Relaxed structures: Ni4Zn

Films of Ni4Zn were cut with (100), (110) or (101) faces. Each has the bulk's composition, and bare surfaces. Indices refer to the conventional cell of the ordered crystal (I4/m). On the cubic axes of the simpler crystal in which Ni and Zn aren't told apart, (100) is of the type {310}, (110) is of the type {210} and (101) is of the type {531}. The in-plane lattice was held at the bulk's, and all atoms relaxed.

Ni4Zn (I4/m), spin-polarized, relaxed in r2SCAN:
{"group": "I4/m", "cell": {"a": 5.565, "c": 3.523}, "sites": [["Ni", "8h", 0.0992, 0.6965, 0.5], ["Zn", "2a", 0, 0, 0]]}

The (100) surface of Ni4Zn (I4/m), 8.3 Å film, spin-polarized, relaxed in r2SCAN:
15
Lattice="5.5648 0 0 0 3.5232 0 0 0 20.7194" pbc="T T F"
Ni 0.474 1.762 6.608
Ni 4.541 0 7.152
Zn 2.802 1.762 7.458
Ni 1.141 0 8.108
Ni 5.008 1.762 8.693
Ni 3.312 0 9.256
Ni 1.708 1.762 9.798
Zn 0 0 10.36
Ni 3.857 1.762 10.922
Ni 2.252 0 11.463
Ni 0.556 1.762 12.026
Ni 4.423 0 12.612
Zn 2.763 1.762 13.261
Ni 1.024 0 13.568
Ni 5.091 1.762 14.111

The (100) surface of Ni4Zn (I4/m), 8.3 Å film, spin-polarized, relaxed in PBEsol:
15
Lattice="5.5379 0 0 0 3.5096 0 0 0 20.7194" pbc="T T F"
Ni 0.457 1.755 6.632
Ni 4.502 0 7.171
Zn 2.781 1.755 7.449
Ni 1.136 0 8.12
Ni 4.966 1.755 8.718
Ni 3.288 0 9.26
Ni 1.698 1.755 9.796
Zn 0 0 10.36
Ni 3.84 1.755 10.924
Ni 2.25 0 11.459
Ni 0.572 1.755 12.001
Ni 4.402 0 12.599
Zn 2.757 1.755 13.27
Ni 1.036 0 13.548
Ni 5.081 1.755 14.088

The (110) surface of Ni4Zn (I4/m), 11.8 Å film, spin-polarized, relaxed in r2SCAN:
15
Lattice="3.5232 0 0 -1.7616 3.9349 0 0 0 23.9892" pbc="T T F"
Ni 1.762 3.083 6.622
Ni 0 1.581 7.278
Zn 1.762 0.036 8.007
Ni 1.762 2.347 8.857
Ni 0 0.797 9.648
Ni 0 3.127 10.399
Ni 1.762 1.585 11.19
Zn 0 0 11.995
Ni 0 2.35 12.799
Ni 1.762 0.808 13.59
Ni 1.762 3.138 14.341
Ni 0 1.587 15.132
Zn 0 3.899 15.982
Ni 1.762 2.354 16.711
Ni 0 0.852 17.367

The (110) surface of Ni4Zn (I4/m), 11.8 Å film, spin-polarized, relaxed in PBEsol:
15
Lattice="3.5096 0 0 -1.7548 3.9159 0 0 0 23.9892" pbc="T T F"
Ni 1.755 3.073 6.643
Ni 0 1.577 7.302
Zn 1.755 0.034 8.027
Ni 1.755 2.337 8.879
Ni 0 0.787 9.659
Ni 0 3.12 10.412
Ni 1.755 1.58 11.195
Zn 0 0 11.995
Ni 0 2.336 12.795
Ni 1.755 0.796 13.578
Ni 1.755 3.129 14.331
Ni 0 1.579 15.11
Zn 0 3.882 15.962
Ni 1.755 2.339 16.687
Ni 0 0.843 17.346

The (101) surface of Ni4Zn (I4/m), 8.9 Å film, spin-polarized, relaxed in r2SCAN:
15
Lattice="4.3112 0.0002 0 -0.72 4.2507 0 0 0 21.3016" pbc="T T F"
Ni 2.133 3.393 6.659
Ni 0.717 0.051 7.146
Zn 2.893 1.3 7.589
Ni 0.715 2.271 8.247
Ni 2.895 3.431 8.879
Ni 1.438 0.24 9.465
Ni 3.594 1.324 10.062
Zn 1.43 2.434 10.651
Ni 3.578 3.545 11.24
Ni 2.142 0.378 11.836
Ni -0.034 1.437 12.423
Ni 2.145 2.597 13.054
Zn -0.032 3.568 13.712
Ni 2.863 0.566 14.156
Ni 0.728 1.475 14.643

The (101) surface of Ni4Zn (I4/m), 8.9 Å film, spin-polarized, relaxed in PBEsol:
15
Lattice="4.2911 -0.0004 0 -0.7173 4.2307 0 0 0 21.3016" pbc="T T F"
Ni 2.105 3.369 6.665
Ni 0.706 0.063 7.173
Zn 2.871 1.295 7.593
Ni 0.701 2.278 8.26
Ni 2.871 3.412 8.886
Ni 1.432 0.24 9.467
Ni 3.578 1.318 10.068
Zn 1.423 2.422 10.651
Ni 3.56 3.526 11.233
Ni 2.132 0.374 11.834
Ni -0.025 1.433 12.416
Ni 2.146 2.567 13.042
Zn -0.025 3.55 13.708
Ni 2.858 0.551 14.129
Ni 0.741 1.476 14.637
